Relaxed structures: SiC

Films of SiC with (11-20) faces were cut to different thicknesses. Each has the bulk's composition, and bare surfaces. The in-plane lattice was held at the bulk's, and all atoms relaxed.

The (11-20) surface of SiC (R-3m), 6.2 Å film, relaxed in PBE (GPAW):
16
Lattice="5.6356 -0.0013 0 -1.7055 5.0937 0 0 0 17.6457" pbc="T T F"
Si 4.059 0.257 6.466
Si -0.129 4.835 6.466
C 4.227 2.16 6.603
C -0.297 2.932 6.603
Si 0.834 2.212 7.996
Si 3.096 2.881 7.996
C 0.704 0.298 8.12
C 3.226 4.794 8.12
C 4.079 2.247 9.525
C -0.149 2.845 9.525
Si 3.949 0.334 9.649
Si -0.019 4.758 9.649
C 0.555 0.385 11.042
C 3.375 4.707 11.042
Si 0.724 2.289 11.18
Si 3.206 2.804 11.18

The (11-20) surface of SiC (R-3m), 9.3 Å film, relaxed in PBE (GPAW):
24
Lattice="5.6356 -0.0013 0 -1.7055 5.0937 0 0 0 20.7428" pbc="T T F"
Si 4.097 0.255 6.43
Si -0.167 4.837 6.43
C 4.229 2.154 6.629
C -0.299 2.939 6.629
Si 0.832 2.205 7.999
Si 3.099 2.887 7.999
C 0.723 0.299 8.107
C 3.207 4.793 8.107
Si 3.956 0.346 9.619
C 4.054 2.263 9.564
C -0.124 2.83 9.564
Si -0.026 4.747 9.619
Si 0.827 2.2 11.124
Si 3.103 2.892 11.124
C 0.729 0.283 11.179
C 3.202 4.81 11.179
C 4.06 2.247 12.636
C -0.13 2.846 12.636
Si 3.951 0.341 12.744
Si -0.021 4.752 12.744
C 0.554 0.392 14.114
C 3.376 4.701 14.114
Si 0.685 2.291 14.312
Si 3.245 2.802 14.312
